Relaxed structures: ScCuSi

Biaxial strain was applied to ScCuSi in the (0001) plane. Positive strain is tensile. The atoms and the rest of the lattice relaxed, so that the only stress is the imposed one.

ScCuSi (P63/mmc), relaxed in LDA (VASP):
{"group": "P6_3/mmc", "cell": {"a": 4.004, "c": 6.501}, "sites": [["Cu", "2c", "1/3", "2/3", 0.25], ["Sc", "2a", 0, 0, 0], ["Si", "2d", "1/3", "2/3", 0.75]]}

ScCuSi (P63/mmc), relaxed in rSCAN (VASP):
{"group": "P6_3/mmc", "cell": {"a": 4.04, "c": 6.733}, "sites": [["Cu", "2c", "1/3", "2/3", 0.25], ["Sc", "2a", 0, 0, 0], ["Si", "2d", "1/3", "2/3", 0.75]]}

ScCuSi (P63/mmc), relaxed in r2SCAN-L (VASP):
{"group": "P6_3/mmc", "cell": {"a": 4.042, "c": 6.751}, "sites": [["Cu", "2c", "1/3", "2/3", 0.25], ["Sc", "2a", 0, 0, 0], ["Si", "2d", "1/3", "2/3", 0.75]]}

ScCuSi (P63/mmc), relaxed in HSE06 (our DFT code):
{"group": "P6_3/mmc", "cell": {"a": 4.072, "c": 6.688}, "sites": [["Cu", "2c", "1/3", "2/3", 0.25], ["Sc", "2a", 0, 0, 0], ["Si", "2d", "1/3", "2/3", 0.75]]}

ScCuSi (P63/mmc), -1.6% biaxial strain in the (0001) plane, relaxed in r2SCAN (our DFT code):
{"group": "P6_3/mmc", "cell": {"a": 3.973, "c": 6.906}, "sites": [["Cu", "2c", "1/3", "2/3", 0.25], ["Sc", "2a", 0, 0, 0], ["Si", "2d", "1/3", "2/3", 0.75]]}

ScCuSi (P63/mmc), -1.6% biaxial strain in the (0001) plane, relaxed in PBEsol (our DFT code):
{"group": "P6_3/mmc", "cell": {"a": 3.968, "c": 6.699}, "sites": [["Cu", "2c", "1/3", "2/3", 0.25], ["Sc", "2a", 0, 0, 0], ["Si", "2d", "1/3", "2/3", 0.75]]}

ScCuSi (P63/mmc), -1.6% biaxial strain in the (0001) plane, relaxed in LDA (VASP):
{"group": "P6_3/mmc", "cell": {"a": 3.94, "c": 6.627}, "sites": [["Cu", "2c", "1/3", "2/3", 0.25], ["Sc", "2a", 0, 0, 0], ["Si", "2d", "1/3", "2/3", 0.75]]}

ScCuSi (P63/mmc), -1.6% biaxial strain in the (0001) plane, relaxed in rSCAN (VASP):
{"group": "P6_3/mmc", "cell": {"a": 3.975, "c": 6.874}, "sites": [["Cu", "2c", "1/3", "2/3", 0.25], ["Sc", "2a", 0, 0, 0], ["Si", "2d", "1/3", "2/3", 0.75]]}

ScCuSi (P63/mmc), -1.6% biaxial strain in the (0001) plane, relaxed in r2SCAN-L (VASP):
{"group": "P6_3/mmc", "cell": {"a": 3.977, "c": 6.916}, "sites": [["Cu", "2c", "1/3", "2/3", 0.25], ["Sc", "2a", 0, 0, 0], ["Si", "2d", "1/3", "2/3", 0.75]]}

ScCuSi (P63/mmc), -1.6% biaxial strain in the (0001) plane, relaxed in HSE06 (our DFT code):
{"group": "P6_3/mmc", "cell": {"a": 4.007, "c": 6.813}, "sites": [["Cu", "2c", "1/3", "2/3", 0.25], ["Sc", "2a", 0, 0, 0], ["Si", "2d", "1/3", "2/3", 0.75]]}

ScCuSi (P63/mmc), -0.8% biaxial strain in the (0001) plane, relaxed in r2SCAN (our DFT code):
{"group": "P6_3/mmc", "cell": {"a": 4.005, "c": 6.823}, "sites": [["Cu", "2c", "1/3", "2/3", 0.25], ["Sc", "2a", 0, 0, 0], ["Si", "2d", "1/3", "2/3", 0.75]]}

ScCuSi (P63/mmc), -0.8% biaxial strain in the (0001) plane, relaxed in PBEsol (our DFT code):
{"group": "P6_3/mmc", "cell": {"a": 4.001, "c": 6.632}, "sites": [["Cu", "2c", "1/3", "2/3", 0.25], ["Sc", "2a", 0, 0, 0], ["Si", "2d", "1/3", "2/3", 0.75]]}

ScCuSi (P63/mmc), -0.8% biaxial strain in the (0001) plane, relaxed in LDA (VASP):
{"group": "P6_3/mmc", "cell": {"a": 3.972, "c": 6.561}, "sites": [["Cu", "2c", "1/3", "2/3", 0.25], ["Sc", "2a", 0, 0, 0], ["Si", "2d", "1/3", "2/3", 0.75]]}

ScCuSi (P63/mmc), -0.8% biaxial strain in the (0001) plane, relaxed in rSCAN (VASP):
{"group": "P6_3/mmc", "cell": {"a": 4.007, "c": 6.797}, "sites": [["Cu", "2c", "1/3", "2/3", 0.25], ["Sc", "2a", 0, 0, 0], ["Si", "2d", "1/3", "2/3", 0.75]]}

ScCuSi (P63/mmc), -0.8% biaxial strain in the (0001) plane, relaxed in r2SCAN-L (VASP):
{"group": "P6_3/mmc", "cell": {"a": 4.01, "c": 6.836}, "sites": [["Cu", "2c", "1/3", "2/3", 0.25], ["Sc", "2a", 0, 0, 0], ["Si", "2d", "1/3", "2/3", 0.75]]}

ScCuSi (P63/mmc), -0.8% biaxial strain in the (0001) plane, relaxed in HSE06 (our DFT code):
{"group": "P6_3/mmc", "cell": {"a": 4.039, "c": 6.752}, "sites": [["Cu", "2c", "1/3", "2/3", 0.25], ["Sc", "2a", 0, 0, 0], ["Si", "2d", "1/3", "2/3", 0.75]]}

ScCuSi (P63/mmc), +0.8% biaxial strain in the (0001) plane, relaxed in r2SCAN (our DFT code):
{"group": "P6_3/mmc", "cell": {"a": 4.07, "c": 6.684}, "sites": [["Cu", "2c", "1/3", "2/3", 0.25], ["Sc", "2a", 0, 0, 0], ["Si", "2d", "1/3", "2/3", 0.75]]}

ScCuSi (P63/mmc), +0.8% biaxial strain in the (0001) plane, relaxed in PBEsol (our DFT code):
{"group": "P6_3/mmc", "cell": {"a": 4.065, "c": 6.516}, "sites": [["Cu", "2c", "1/3", "2/3", 0.25], ["Sc", "2a", 0, 0, 0], ["Si", "2d", "1/3", "2/3", 0.75]]}

ScCuSi (P63/mmc), +0.8% biaxial strain in the (0001) plane, relaxed in LDA (VASP):
{"group": "P6_3/mmc", "cell": {"a": 4.036, "c": 6.445}, "sites": [["Cu", "2c", "1/3", "2/3", 0.25], ["Sc", "2a", 0, 0, 0], ["Si", "2d", "1/3", "2/3", 0.75]]}

ScCuSi (P63/mmc), +0.8% biaxial strain in the (0001) plane, relaxed in rSCAN (VASP):
{"group": "P6_3/mmc", "cell": {"a": 4.072, "c": 6.668}, "sites": [["Cu", "2c", "1/3", "2/3", 0.25], ["Sc", "2a", 0, 0, 0], ["Si", "2d", "1/3", "2/3", 0.75]]}

ScCuSi (P63/mmc), +0.8% biaxial strain in the (0001) plane, relaxed in r2SCAN-L (VASP):
{"group": "P6_3/mmc", "cell": {"a": 4.074, "c": 6.692}, "sites": [["Cu", "2c", "1/3", "2/3", 0.25], ["Sc", "2a", 0, 0, 0], ["Si", "2d", "1/3", "2/3", 0.75]]}

ScCuSi (P63/mmc), +0.8% biaxial strain in the (0001) plane, relaxed in HSE06 (our DFT code):
{"group": "P6_3/mmc", "cell": {"a": 4.105, "c": 6.632}, "sites": [["Cu", "2c", "1/3", "2/3", 0.25], ["Sc", "2a", 0, 0, 0], ["Si", "2d", "1/3", "2/3", 0.75]]}

ScCuSi (P63/mmc), +1.6% biaxial strain in the (0001) plane, relaxed in r2SCAN (our DFT code):
{"group": "P6_3/mmc", "cell": {"a": 4.102, "c": 6.627}, "sites": [["Cu", "2c", "1/3", "2/3", 0.25], ["Sc", "2a", 0, 0, 0], ["Si", "2d", "1/3", "2/3", 0.75]]}

ScCuSi (P63/mmc), +1.6% biaxial strain in the (0001) plane, relaxed in PBEsol (our DFT code):
{"group": "P6_3/mmc", "cell": {"a": 4.097, "c": 6.462}, "sites": [["Cu", "2c", "1/3", "2/3", 0.25], ["Sc", "2a", 0, 0, 0], ["Si", "2d", "1/3", "2/3", 0.75]]}

ScCuSi (P63/mmc), +1.6% biaxial strain in the (0001) plane, relaxed in LDA (VASP):
{"group": "P6_3/mmc", "cell": {"a": 4.068, "c": 6.39}, "sites": [["Cu", "2c", "1/3", "2/3", 0.25], ["Sc", "2a", 0, 0, 0], ["Si", "2d", "1/3", "2/3", 0.75]]}

ScCuSi (P63/mmc), +1.6% biaxial strain in the (0001) plane, relaxed in rSCAN (VASP):
{"group": "P6_3/mmc", "cell": {"a": 4.104, "c": 6.613}, "sites": [["Cu", "2c", "1/3", "2/3", 0.25], ["Sc", "2a", 0, 0, 0], ["Si", "2d", "1/3", "2/3", 0.75]]}

ScCuSi (P63/mmc), +1.6% biaxial strain in the (0001) plane, relaxed in r2SCAN-L (VASP):
{"group": "P6_3/mmc", "cell": {"a": 4.107, "c": 6.635}, "sites": [["Cu", "2c", "1/3", "2/3", 0.25], ["Sc", "2a", 0, 0, 0], ["Si", "2d", "1/3", "2/3", 0.75]]}

ScCuSi (P63/mmc), +1.6% biaxial strain in the (0001) plane, relaxed in HSE06 (our DFT code):
{"group": "P6_3/mmc", "cell": {"a": 4.137, "c": 6.581}, "sites": [["Cu", "2c", "1/3", "2/3", 0.25], ["Sc", "2a", 0, 0, 0], ["Si", "2d", "1/3", "2/3", 0.75]]}

ScCuSi (P63/mmc), +1.6% biaxial strain in the (0001) plane, other dimensions held, relaxed in r2SCAN (our DFT code):
{"group": "P6_3/mmc", "cell": {"a": 4.102, "c": 6.749}, "sites": [["Cu", "2c", "1/3", "2/3", 0.25], ["Sc", "2a", 0, 0, 0], ["Si", "2d", "1/3", "2/3", 0.75]]}

ScCuSi (P63/mmc), +1.6% biaxial strain in the (0001) plane, other dimensions held, relaxed in PBEsol (our DFT code):
{"group": "P6_3/mmc", "cell": {"a": 4.097, "c": 6.571}, "sites": [["Cu", "2c", "1/3", "2/3", 0.25], ["Sc", "2a", 0, 0, 0], ["Si", "2d", "1/3", "2/3", 0.75]]}

ScCuSi (P63/mmc), +1.6% biaxial strain in the (0001) plane, other dimensions held, relaxed in LDA (VASP):
{"group": "P6_3/mmc", "cell": {"a": 4.068, "c": 6.501}, "sites": [["Cu", "2c", "1/3", "2/3", 0.25], ["Sc", "2a", 0, 0, 0], ["Si", "2d", "1/3", "2/3", 0.75]]}

ScCuSi (P63/mmc), +1.6% biaxial strain in the (0001) plane, other dimensions held, relaxed in rSCAN (VASP):
{"group": "P6_3/mmc", "cell": {"a": 4.104, "c": 6.734}, "sites": [["Cu", "2c", "1/3", "2/3", 0.25], ["Sc", "2a", 0, 0, 0], ["Si", "2d", "1/3", "2/3", 0.75]]}

ScCuSi (P63/mmc), +1.6% biaxial strain in the (0001) plane, other dimensions held, relaxed in r2SCAN-L (VASP):
{"group": "P6_3/mmc", "cell": {"a": 4.107, "c": 6.751}, "sites": [["Cu", "2c", "1/3", "2/3", 0.25], ["Sc", "2a", 0, 0, 0], ["Si", "2d", "1/3", "2/3", 0.75]]}

ScCuSi (P63/mmc), +1.6% biaxial strain in the (0001) plane, other dimensions held, relaxed in HSE06 (our DFT code):
{"group": "P6_3/mmc", "cell": {"a": 4.137, "c": 6.693}, "sites": [["Cu", "2c", "1/3", "2/3", 0.25], ["Sc", "2a", 0, 0, 0], ["Si", "2d", "1/3", "2/3", 0.75]]}
